Relaxed structures: Fe5Ge2

Biaxial strain was applied to Fe5Ge2 in the (001) plane. Positive strain is tensile. The atoms and the rest of the lattice relaxed, so that the only stress is the imposed one.

Fe5Ge2 (Ibam), spin-polarized, relaxed in PBEsol:
{"group": "Ibam", "cell": {"a": 5.662, "b": 11.138, "c": 5.266}, "sites": [["Fe", "4a", 0, 0, 0.25], ["Fe", "8g", 0, 0.2345, 0.25], ["Fe", "8j", 0.2225, 0.384, 0], ["Ge", "8j", 0.219, 0.3852, 0.5]]}

Fe5Ge2 (Ibam), spin-polarized, relaxed in r2SCAN (doubtful):
{"group": "Ibam", "cell": {"a": 6.108, "b": 11.211, "c": 5.222}, "sites": [["Fe", "4a", 0, 0, 0.25], ["Fe", "8g", 0, 0.2279, 0.25], ["Fe", "8j", 0.1957, 0.386, 0.5], ["Ge", "8j", 0.2164, 0.3815, 0]]}

Fe5Ge2 (Ibam), -2% biaxial strain in the (001) plane, spin-polarized, relaxed in PBEsol:
{"group": "Ibam", "cell": {"a": 5.549, "b": 10.915, "c": 5.388}, "sites": [["Fe", "4a", 0, 0, 0.25], ["Fe", "8g", 0, 0.2357, 0.25], ["Fe", "8j", 0.2255, 0.3833, 0.5], ["Ge", "8j", 0.2194, 0.385, 0]]}

Fe5Ge2 (Ibam), -2% biaxial strain in the (001) plane, spin-polarized, relaxed in r2SCAN (doubtful):
{"group": "Ibam", "cell": {"a": 5.986, "b": 10.989, "c": 5.354}, "sites": [["Fe", "4a", 0, 0, 0.25], ["Fe", "8g", 0, 0.2284, 0.25], ["Fe", "8j", 0.2047, 0.3834, 0.5], ["Ge", "8j", 0.2146, 0.382, 0]]}

Fe5Ge2 (Ibam), -1% biaxial strain in the (001) plane, spin-polarized, relaxed in PBEsol:
{"group": "Ibam", "cell": {"a": 5.605, "b": 11.026, "c": 5.324}, "sites": [["Fe", "4a", 0, 0, 0.25], ["Fe", "8g", 0, 0.2351, 0.25], ["Fe", "8j", 0.2242, 0.3836, 0.5], ["Ge", "8j", 0.2191, 0.3851, 0]]}

Fe5Ge2 (Ibam), -1% biaxial strain in the (001) plane, spin-polarized, relaxed in r2SCAN (doubtful):
{"group": "Ibam", "cell": {"a": 6.047, "b": 11.101, "c": 5.277}, "sites": [["Fe", "4a", 0, 0, 0.25], ["Fe", "8g", 0, 0.228, 0.25], ["Fe", "8j", 0.1988, 0.3851, 0.5], ["Ge", "8j", 0.2157, 0.3816, 0]]}

Fe5Ge2 (Ibam), +1% biaxial strain in the (001) plane, spin-polarized, relaxed in PBEsol:
{"group": "Ibam", "cell": {"a": 5.719, "b": 11.249, "c": 5.208}, "sites": [["Fe", "4a", 0, 0, 0.25], ["Fe", "8g", 0, 0.2338, 0.25], ["Fe", "8j", 0.2199, 0.3847, 0.5], ["Ge", "8j", 0.2187, 0.385, 0]]}

Fe5Ge2 (Ibam), +1% biaxial strain in the (001) plane, spin-polarized, relaxed in r2SCAN (doubtful):
{"group": "Ibam", "cell": {"a": 6.169, "b": 11.325, "c": 5.183}, "sites": [["Fe", "4a", 0, 0, 0.25], ["Fe", "8g", 0, 0.2278, 0.25], ["Fe", "8j", 0.1941, 0.3865, 0.5], ["Ge", "8j", 0.217, 0.3812, 0]]}

Fe5Ge2 (Ibam), +2% biaxial strain in the (001) plane, spin-polarized, relaxed in PBEsol:
{"group": "Ibam", "cell": {"a": 5.775, "b": 11.36, "c": 5.154}, "sites": [["Fe", "4a", 0, 0, 0.25], ["Fe", "8g", 0, 0.2333, 0.25], ["Fe", "8j", 0.2173, 0.3852, 0.5], ["Ge", "8j", 0.2187, 0.3848, 0]]}

Fe5Ge2 (Ibam), +2% biaxial strain in the (001) plane, spin-polarized, relaxed in r2SCAN (doubtful):
{"group": "Ibam", "cell": {"a": 6.23, "b": 11.437, "c": 5.142}, "sites": [["Fe", "4a", 0, 0, 0.25], ["Fe", "8g", 0, 0.2278, 0.25], ["Fe", "8j", 0.191, 0.3882, 0.5], ["Ge", "8j", 0.2183, 0.3809, 0]]}

Fe5Ge2 (Ibam), +2% biaxial strain in the (001) plane, other dimensions held, spin-polarized, relaxed in PBEsol:
{"group": "Ibam", "cell": {"a": 5.775, "b": 11.36, "c": 5.266}, "sites": [["Fe", "4a", 0, 0, 0.25], ["Fe", "8g", 0, 0.2344, 0.25], ["Fe", "8j", 0.2221, 0.3833, 0.5], ["Ge", "8j", 0.2201, 0.3845, 0]]}

Fe5Ge2 (Ibam), +2% biaxial strain in the (001) plane, other dimensions held, spin-polarized, relaxed in r2SCAN (doubtful):
{"group": "Ibam", "cell": {"a": 6.23, "b": 11.437, "c": 5.222}, "sites": [["Fe", "4a", 0, 0, 0.25], ["Fe", "8g", 0, 0.2279, 0.25], ["Fe", "8j", 0.1954, 0.3859, 0], ["Ge", "8j", 0.2171, 0.3808, 0.5]]}
